Relaxed structures: YInV2O8

In YInV2O8, one V atom in 6 (site 2 of 2) was replaced by Nb, Sn or Ta. All runs used one cell of 36 atoms, in which the atoms and the lattice relaxed.

Nb substituting for V (site 2 of 2) in YInV2O8 (I-4m2), 1 in 6, relaxed in r2SCAN:
{"group": "I-4m2", "cell": {"a": 7.019, "c": 18.996}, "sites": [["In", "2d", 0, 0.5, 0.75], ["In", "4f", 0, 0.5, 0.0807], ["Nb", "2c", 0, 0.5, 0.25], ["O", "8i", 0, 0.1893, 0.11], ["O", "8i", 0, 0.19, 0.7758], ["O", "8i", 0, 0.1907, 0.4441], ["O", "8i", 0, 0.3066, 0.3144], ["O", "8i", 0, 0.3135, 0.9748], ["O", "8i", 0, 0.3147, 0.6408], ["V", "2b", 0, 0, 0.5], ["V", "4e", 0, 0, 0.167], ["V", "4f", 0, 0.5, 0.5832], ["Y", "2a", 0, 0, 0], ["Y", "4e", 0, 0, 0.3361]]}

Nb substituting for V (site 2 of 2) in YInV2O8 (I-4m2), 1 in 6, relaxed in PBEsol:
{"group": "I-4m2", "cell": {"a": 7.013, "c": 18.893}, "sites": [["In", "2b", 0, 0, 0.5], ["In", "4e", 0, 0, 0.1694], ["Nb", "2a", 0, 0, 0], ["O", "8i", 0, 0.1864, 0.3908], ["O", "8i", 0, 0.1876, 0.7247], ["O", "8i", 0, 0.1946, 0.0643], ["O", "8i", 0, 0.3094, 0.1936], ["O", "8i", 0, 0.3101, 0.5254], ["O", "8i", 0, 0.3108, 0.8596], ["V", "2c", 0, 0.5, 0.25], ["V", "4e", 0, 0, 0.3332], ["V", "4f", 0, 0.5, 0.583], ["Y", "2d", 0, 0.5, 0.75], ["Y", "4f", 0, 0.5, 0.0861]]}

Nb substituting for V (site 2 of 2) in YInV2O8 (I-4m2), 1 in 6, relaxed in r2SCAN+D3(BJ)-ATM:
{"group": "I-4m2", "cell": {"a": 7.004, "c": 18.967}, "sites": [["In", "2b", 0, 0, 0.5], ["In", "4e", 0, 0, 0.1693], ["Nb", "2a", 0, 0, 0], ["O", "8i", 0, 0.1854, 0.3909], ["O", "8i", 0, 0.1867, 0.7248], ["O", "8i", 0, 0.1935, 0.0645], ["O", "8i", 0, 0.309, 0.194], ["O", "8i", 0, 0.3097, 0.5257], ["O", "8i", 0, 0.3105, 0.8599], ["V", "2c", 0, 0.5, 0.25], ["V", "4e", 0, 0, 0.3332], ["V", "4f", 0, 0.5, 0.5831], ["Y", "2d", 0, 0.5, 0.75], ["Y", "4f", 0, 0.5, 0.0861]]}

Sn substituting for V (site 2 of 2) in YInV2O8 (I-4m2), 1 in 6, spin-polarized, relaxed in r2SCAN:
36
Lattice="-7.0328 -0.0138 -0.0006 -0.0138 -7.0328 -0.0006 -3.5226 -3.5226 9.5814" pbc="T T T"
V -3.454 -3.426 0.029
O -7.002 -4.879 0.213
O -7.012 -2.183 0.27
O -3.468 -4.801 1.07
O -3.471 -2.139 1.196
In -3.588 -6.988 1.605
Sn -7.012 -3.565 1.605
O -1.405 -7.092 2.014
O -5.775 -7.109 2.14
O -1.361 -3.551 2.941
O -5.697 -3.575 2.997
V -7.151 -7.123 3.181
Y -3.532 -3.602 3.268
O -3.54 -5.878 3.569
O -3.537 -8.487 3.954
O -7.191 -5.795 4.244
O -7.179 -8.404 4.318
V -3.599 -7.07 4.836
In -7.066 -3.585 4.75
O -2.215 -3.601 5.314
O -4.901 -3.594 5.387
O -4.986 -6.975 5.782
O -2.346 -6.973 6.036
Y -7.133 -6.966 6.396
V -3.535 -3.518 6.396
O -7.112 -4.721 6.756
O -7.124 -9.113 7.009
O -3.472 -9.184 7.405
O -3.452 -4.838 7.478
In -3.481 -7.02 8.042
V -7.016 -3.468 7.955
O -8.305 -6.909 8.547
O -5.695 -6.92 8.473
O -5.599 -3.529 8.838
O -8.207 -3.527 9.223
Y -10.483 -3.535 9.524

Sn substituting for V (site 2 of 2) in YInV2O8 (I-4m2), 1 in 6, spin-polarized, relaxed in PBEsol:
36
Lattice="-7.0295 -0.0109 -0.0003 -0.0109 -7.0295 -0.0003 -3.5198 -3.5198 9.537" pbc="T T T"
V -3.443 -3.417 0.029
O -6.99 -4.881 0.206
O -7.002 -2.172 0.262
O -3.459 -4.79 1.07
O -3.465 -2.133 1.203
In -3.587 -6.981 1.598
Sn -7.01 -3.557 1.598
O -1.405 -7.092 1.993
O -5.777 -7.109 2.126
O -1.366 -3.554 2.934
O -5.686 -3.578 2.99
V -7.151 -7.125 3.167
Y -3.525 -3.602 3.257
O -3.539 -5.875 3.546
O -3.532 -1.467 3.949
O -7.19 -5.798 4.232
O -7.178 -8.401 4.311
In -7.066 -3.587 4.728
V -3.602 -7.07 4.815
O -2.217 -3.602 5.28
O -4.897 -3.595 5.354
O -5 -6.973 5.743
O -2.343 -6.971 6.012
Y -7.132 -6.955 6.366
V -3.532 -3.515 6.367
O -7.106 -4.714 6.721
O -7.114 -9.088 6.99
O -3.462 -9.179 7.379
O -3.445 -4.83 7.453
V -7.006 -3.456 7.918
In -3.471 -7.01 8.005
O -5.687 -6.909 8.422
O -8.289 -6.897 8.501
O -5.58 -3.515 8.784
O -8.201 -3.518 9.187
Y -10.474 -3.533 9.476

Sn substituting for V (site 2 of 2) in YInV2O8 (I-4m2), 1 in 6, spin-polarized, relaxed in r2SCAN+D3(BJ)-ATM:
36
Lattice="-7.0152 -0.013 -0.0008 -0.013 -7.0152 -0.0008 -3.513 -3.513 9.564" pbc="T T T"
V -3.45 -3.419 0.03
O -6.991 -4.868 0.209
O -6.998 -2.178 0.27
O -3.463 -4.792 1.071
O -3.465 -2.132 1.195
In -3.577 -6.971 1.602
Sn -6.989 -3.56 1.602
O -1.402 -7.071 2.009
O -5.757 -7.086 2.133
O -1.356 -3.537 2.934
O -5.681 -3.558 2.995
V -7.13 -7.099 3.174
Y -3.522 -3.59 3.262
O -3.529 -5.857 3.565
O -3.526 -8.462 3.938
O -7.169 -5.771 4.235
O -7.159 -8.378 4.31
In -7.046 -3.568 4.749
V -3.585 -7.05 4.827
O -2.204 -3.591 5.303
O -4.889 -3.585 5.377
O -4.965 -6.959 5.785
O -2.33 -6.957 6.019
Y -7.111 -6.951 6.384
V -3.523 -3.511 6.385
O -7.092 -4.717 6.75
O -7.103 -9.097 6.983
O -3.462 -9.16 7.391
O -3.442 -4.83 7.466
V -6.999 -3.462 7.941
In -3.479 -7.003 8.019
O -8.291 -6.893 8.532
O -5.684 -6.903 8.458
O -5.587 -3.521 8.83
O -8.192 -3.517 9.203
Y -10.459 -3.525 9.506

Ta substituting for V (site 2 of 2) in YInV2O8 (I-4m2), 1 in 6, relaxed in r2SCAN:
36
Lattice="-7.0273 -0.0032 0.0375 -0.0032 -7.0199 0.0204 -3.5658 -3.5391 9.5451" pbc="T T T"
V -3.508 -3.402 0.033
O -7.071 -4.749 0.262
O -7.086 -1.997 0.639
O -3.447 -4.752 1.105
O -3.47 -2.071 1.135
In -3.527 -6.924 1.546
Ta -7.056 -3.495 1.636
O -5.713 -6.918 2.117
O -1.345 -6.899 2.089
O -5.605 -3.565 2.72
O -1.326 -3.561 2.924
V -7.039 -6.991 3.209
Y -3.507 -3.649 3.268
O -3.535 -5.909 3.575
O -3.528 -1.509 3.897
O -7.039 -8.356 4.245
O -7.036 -5.706 4.358
V -3.542 -7.126 4.804
In -7.104 -3.527 4.857
O -4.936 -3.698 5.295
O -2.257 -3.727 5.342
O -4.852 -7.051 5.917
O -2.234 -7.044 5.906
Y -7.059 -7.035 6.391
V -3.607 -3.659 6.379
O -7.11 -9.266 6.784
O -7.101 -4.861 6.969
O -3.578 -9.287 7.378
O -3.592 -4.934 7.537
In -3.575 -7.104 7.865
V -7.093 -3.494 7.96
O -8.42 -6.996 8.527
O -5.771 -6.986 8.468
O -5.771 -3.442 9.017
O -8.373 -3.444 9.095
Y -3.568 -10.492 9.515

Ta substituting for V (site 2 of 2) in YInV2O8 (I-4m2), 1 in 6, relaxed in PBEsol:
36
Lattice="-7.0222 -0.0023 0.0135 -0.0023 -7.0158 0.0138 -3.5306 -3.5277 9.483" pbc="T T T"
V -3.501 -3.397 0.025
O -7.079 -4.752 0.222
O -7.088 -1.986 0.621
O -3.42 -4.749 1.088
O -3.447 -2.074 1.139
In -3.474 -6.924 1.544
Ta -7.034 -3.497 1.6
O -5.649 -6.915 2.047
O -1.286 -6.888 2.081
O -5.545 -3.568 2.624
O -1.291 -3.566 2.938
V -6.966 -6.989 3.161
Y -3.478 -3.635 3.235
O -3.482 -5.888 3.547
O -3.474 -1.505 3.867
O -6.988 -8.352 4.198
O -6.983 -5.708 4.311
V -3.5 -7.116 4.768
In -7.087 -3.527 4.827
O -4.921 -3.689 5.204
O -2.25 -3.711 5.326
O -4.838 -7.039 5.834
O -2.206 -7.037 5.898
Y -7.026 -7.018 6.333
V -3.621 -3.651 6.33
O -7.064 -9.233 6.731
O -7.058 -4.847 6.886
O -3.639 -9.277 7.322
O -3.635 -4.924 7.492
In -3.549 -7.09 7.809
V -7.095 -3.483 7.893
O -5.74 -6.964 8.38
O -8.382 -6.971 8.462
O -8.441 -3.44 8.902
O -5.818 -3.442 9.041
Y -3.591 -10.477 9.443

Ta substituting for V (site 2 of 2) in YInV2O8 (I-4m2), 1 in 6, relaxed in r2SCAN+D3(BJ)-ATM:
36
Lattice="-7.0107 -0.0029 0.0361 -0.0029 -7.0046 0.0183 -3.5555 -3.5284 9.5283" pbc="T T T"
V -3.5 -3.397 0.032
O -7.051 -4.745 0.261
O -7.065 -1.998 0.628
O -3.443 -4.746 1.101
O -3.465 -2.071 1.137
In -3.522 -6.913 1.548
Ta -7.04 -3.492 1.631
O -5.701 -6.905 2.113
O -1.348 -6.889 2.081
O -5.6 -3.558 2.729
O -1.33 -3.553 2.911
V -7.028 -6.978 3.201
Y -3.501 -3.634 3.26
O -3.53 -5.886 3.569
O -3.523 -1.497 3.881
O -7.025 -8.342 4.237
O -7.023 -5.692 4.346
V -3.535 -7.104 4.793
In -7.083 -3.518 4.844
O -4.921 -3.683 5.288
O -2.244 -3.711 5.327
O -4.843 -7.032 5.906
O -2.228 -7.024 5.893
Y -7.042 -7.017 6.378
V -3.59 -3.644 6.367
O -7.091 -9.238 6.774
O -7.083 -4.847 6.949
O -3.559 -9.258 7.363
O -3.573 -4.919 7.523
In -3.564 -7.083 7.853
V -7.071 -3.484 7.945
O -8.399 -6.977 8.507
O -5.751 -6.967 8.453
O -5.746 -3.434 8.993
O -8.345 -3.438 9.086
Y -3.552 -10.469 9.494
